Relaxed structures: BaCrO3

In BaCrO3, one Ba atom in 8 (site 1 of 2) was replaced by La or Lu. All runs used one cell of 40 atoms, in which the atoms and the lattice relaxed.

BaCrO3 (P63/mmc), spin-polarized, not the ground state, relaxed in r2SCAN:
{"group": "P6_3/mmc", "cell": {"a": 5.653, "c": 9.242}, "sites": [["Ba", "2a", 0, 0, 0], ["Ba", "2d", "1/3", "2/3", 0.75], ["Cr", "4f", "1/3", "2/3", 0.111], ["O", "6g", 0, 0.5, 0], ["O", "6h", 0.1873, 0.3745, 0.25]]}

BaCrO3 (P63/mmc), spin-polarized, not the ground state, relaxed in HSE06:
{"group": "P6_3/mmc", "cell": {"a": 5.642, "c": 9.267}, "sites": [["Ba", "2a", 0, 0, 0], ["Ba", "2d", "1/3", "2/3", 0.75], ["Cr", "4f", "1/3", "2/3", 0.1128], ["O", "6g", 0, 0.5, 0], ["O", "6h", 0.188, 0.3759, 0.25]]}

La substituting for Ba (site 1 of 2) in BaCrO3 (P63/mmc), 1 in 8, spin-polarized, not the ground state, relaxed in r2SCAN:
40
Lattice="5.6273 0 0 -2.8136 4.8734 0 0 0 18.517" pbc="T T T"
O 3.086 0.014 0.001
O 1.289 2.193 0.001
O 4.075 2.659 0.001
Cr 2.816 1.622 1.075
O 1.606 0.844 2.329
O 4.096 0.963 2.329
O 2.748 3.06 2.329
Ba 0.003 3.247 2.302
Cr 2.816 1.622 3.591
O 2.836 0.004 4.631
O 1.405 2.415 4.631
O 4.208 2.448 4.631
Ba -2.811 4.871 4.598
Cr 0.003 3.247 5.657
Ba 2.816 1.622 6.936
O -0.002 1.818 6.946
O -1.232 3.965 6.946
O 1.242 3.956 6.946
Cr 0.003 3.247 8.227
Ba -2.811 4.871 9.239
O -1.406 2.437 9.26
O 1.409 2.432 9.26
O 0.006 4.872 9.26
Cr 2.816 1.622 10.281
O 1.58 0.902 11.575
O 4.059 0.911 11.575
O 2.811 3.053 11.575
Ba 0.003 3.247 11.577
Cr 2.816 1.622 12.845
Ba -2.811 4.871 13.819
O 1.393 2.42 13.907
O -1.408 2.456 13.907
O 0.024 4.864 13.907
Cr 0.003 3.247 14.929
Ba 2.816 1.622 16.152
O -0.069 1.752 16.264
O 1.333 3.932 16.264
O -1.256 4.056 16.264
Cr 0.003 3.247 17.501
La -2.811 4.871 18.087

La substituting for Ba (site 1 of 2) in BaCrO3 (P63/mmc), 1 in 8, spin-polarized, not the ground state, relaxed in PBEsol:
40
Lattice="5.5746 0 0 -2.7874 4.8279 0.0001 0 0.0003 18.3535" pbc="T T T"
Cr 2.79 1.607 1.079
O 1.575 0.822 2.3
O 4.077 0.947 2.3
O 2.718 3.052 2.301
Ba 0.003 3.216 2.285
Cr 2.79 1.607 3.547
O 2.809 0.002 4.588
O 1.391 2.393 4.588
O 4.171 2.426 4.588
Ba -2.785 4.826 4.562
Cr 0.003 3.216 5.624
Ba 2.79 1.607 6.875
O -0.003 1.778 6.884
O -1.24 3.94 6.884
O 1.251 3.931 6.884
Cr 0.003 3.217 8.135
O -1.393 2.414 9.18
O 1.395 2.409 9.18
Ba -2.785 4.826 9.154
O 0.006 4.827 9.18
Cr 2.79 1.607 10.203
O 1.547 0.883 11.479
O 4.039 0.893 11.479
O 2.784 3.046 11.479
Ba 0.003 3.217 11.467
Cr 2.79 1.607 12.718
Ba -2.785 4.826 13.696
O -1.393 2.436 13.79
O 1.377 2.398 13.79
O 0.024 4.816 13.79
Cr 0.003 3.217 14.803
Ba 2.79 1.607 16.014
O -0.072 1.727 16.115
O 1.33 3.897 16.115
O -1.25 4.026 16.115
Cr 0.003 3.217 17.333
La -2.785 4.826 17.964
O 3.084 0.01 18.35
O 1.26 2.152 18.35
O 4.027 2.66 18.35

Lu substituting for Ba (site 1 of 2) in BaCrO3 (P63/mmc), 1 in 8, spin-polarized, not the ground state, relaxed in r2SCAN (doubtful: the result may have an error that comes from the set-up or the analysis):
40
Lattice="5.6026 -0.0005 -0.0015 -2.8017 4.8509 0.0002 -0.0048 -0.0021 18.5769" pbc="T T T"
O 2.213 0.037 0.009
O 4.461 1.901 0.007
O 1.722 2.918 0.005
Cr 2.794 1.618 1.059
Ba -0.008 3.235 2.289
O 3.945 0.82 2.408
O 1.522 1.018 2.406
O 2.91 3.018 2.407
Cr 2.79 1.619 3.632
Ba 5.594 0.001 4.615
O 4.213 2.4 4.687
O 1.408 2.455 4.683
O -0.04 4.849 4.686
Cr -0.011 3.237 5.692
Ba 2.792 1.619 6.986
O 0 1.81 6.995
O -1.25 3.943 6.996
O 1.221 3.954 6.993
Cr -0.01 3.236 8.269
O 2.79 0.002 9.31
Ba 5.595 0.001 9.279
O 1.396 2.43 9.312
O 4.196 2.422 9.311
Cr 2.794 1.617 10.336
O 1.551 0.911 11.631
O 4.029 0.893 11.629
O 2.804 3.047 11.631
Ba -0.007 3.234 11.629
Cr 2.794 1.618 12.904
Ba 5.594 0.001 13.835
O -1.385 2.398 13.966
O 1.406 2.465 13.966
O -0.047 4.847 13.965
Cr -0.009 3.236 14.997
Ba 2.792 1.619 16.223
O 0.128 1.734 16.336
O -1.38 3.869 16.337
O 1.223 4.106 16.336
Cr -0.01 3.236 17.621
Lu 5.591 0.001 17.791

Lu substituting for Ba (site 1 of 2) in BaCrO3 (P63/mmc), 1 in 8, spin-polarized, not the ground state, relaxed in PBEsol (doubtful: the result may have an error that comes from the set-up or the analysis):
40
Lattice="5.5509 0 0.0006 -2.7754 4.8071 -0.0001 0.0019 0.0007 18.4057" pbc="T T T"
O 2.192 0.033 0.002
O 4.421 1.891 0.002
O 1.698 2.892 0.002
Cr 2.77 1.605 1.085
Ba -0.005 3.208 2.272
O 3.94 0.799 2.372
O 1.487 0.996 2.372
O 2.884 3.022 2.372
Cr 2.77 1.605 3.576
O 2.741 0.001 4.641
Ba 5.546 0.003 4.57
O 1.395 2.432 4.641
O 4.173 2.383 4.641
Cr -0.005 3.208 5.654
Ba 2.77 1.605 6.916
O 0.003 1.772 6.932
O -1.253 3.918 6.933
O 1.234 3.932 6.933
Cr -0.005 3.208 8.173
O 2.766 0.005 9.231
Ba 5.546 0.003 9.185
O 1.386 2.41 9.23
O 4.159 2.402 9.231
Cr 2.77 1.605 10.252
O 1.521 0.895 11.531
O 4.01 0.879 11.533
O 2.781 3.041 11.532
Ba -0.005 3.208 11.513
Cr 2.771 1.605 12.774
Ba 5.547 0.003 13.711
O -1.364 2.379 13.847
O 1.395 2.444 13.846
O -0.041 4.801 13.846
Cr -0.004 3.208 14.862
Ba 2.772 1.606 16.084
O 0.128 1.714 16.18
O -1.363 3.842 16.18
O 1.225 4.069 16.18
Cr -0.003 3.208 17.447
Lu 5.547 0.004 17.669
